Relaxed structures: Si2GeP4

In Si2GeP4, every P atom was replaced by As or Sb. Each began in the structure of Si2GeP4, and the atoms and the lattice relaxed within its symmetry.

Si2GeSb4 (P21/m), unstable to distortion according to a learned potential, relaxed in r2SCAN (VASP):
{"group": "P2_1/m", "cell": {"a": 10.998, "b": 4.083, "c": 11.109, "beta": 113.71}, "sites": [["Ge", "2e", 0.1598, 0.75, 0.8112], ["Sb", "2e", 0.0412, 0.25, 0.6346], ["Sb", "2e", 0.3217, 0.75, 0.6795], ["Sb", "2e", 0.3641, 0.25, 0.4184], ["Sb", "2e", 0.399, 0.75, 0.0527], ["Si", "2e", 0.2157, 0.75, 0.4208], ["Si", "2e", 0.4154, 0.25, 0.2058]]}
